Relaxed structures: Hg2SeTe

In Hg2SeTe, every Hg atom was replaced by Zn or Pb. Each began in the structure of Hg2SeTe, and the atoms and the lattice relaxed within its symmetry.

Hg2SeTe (P3m1), relaxed in WC (GPAW):
{"group": "P3m1", "cell": {"a": 4.482, "c": 7.335}, "sites": [["Hg", "1a", 0, 0, 0.0139], ["Hg", "1b", "1/3", "2/3", 0.4876], ["Se", "1a", 0, 0, 0.3774], ["Te", "1b", "1/3", "2/3", 0.8728]]}

Zn2SeTe (P3m1), relaxed in WC (GPAW):
{"group": "P3m1", "cell": {"a": 4.13, "c": 6.789}, "sites": [["Se", "1a", 0, 0, 0.3764], ["Te", "1b", "1/3", "2/3", 0.8726], ["Zn", "1a", 0, 0, 0.0168], ["Zn", "1b", "1/3", "2/3", 0.4858]]}

Pb2SeTe (P3m1), unstable to distortion according to a learned potential, relaxed in WC (GPAW):
{"group": "P3m1", "cell": {"a": 5.281, "c": 6.377}, "sites": [["Pb", "1a", 0, 0, 0.9637], ["Pb", "1b", "1/3", "2/3", 0.4358], ["Se", "1a", 0, 0, 0.4272], ["Te", "1b", "1/3", "2/3", 0.9251]]}

Pb2SeTe (P3m1), held on the lattice of Hg2SeTe, relaxed in PBE (VASP):
{"group": "P3m1", "cell": {"a": 4.571, "c": 7.488}, "sites": [["Pb", "1a", 0, 0, 0.039], ["Pb", "1b", "1/3", "2/3", 0.3636], ["Se", "1a", 0, 0, 0.5136], ["Te", "1b", "1/3", "2/3", 0.8356]]}

Pb2SeTe (P3m1), held on the lattice of Hg2SeTe, relaxed in WC (GPAW):
{"group": "P3m1", "cell": {"a": 4.482, "c": 7.335}, "sites": [["Pb", "1a", 0, 0, 0.0409], ["Pb", "1b", "1/3", "2/3", 0.3601], ["Se", "1a", 0, 0, 0.5195], ["Te", "1b", "1/3", "2/3", 0.8313]]}
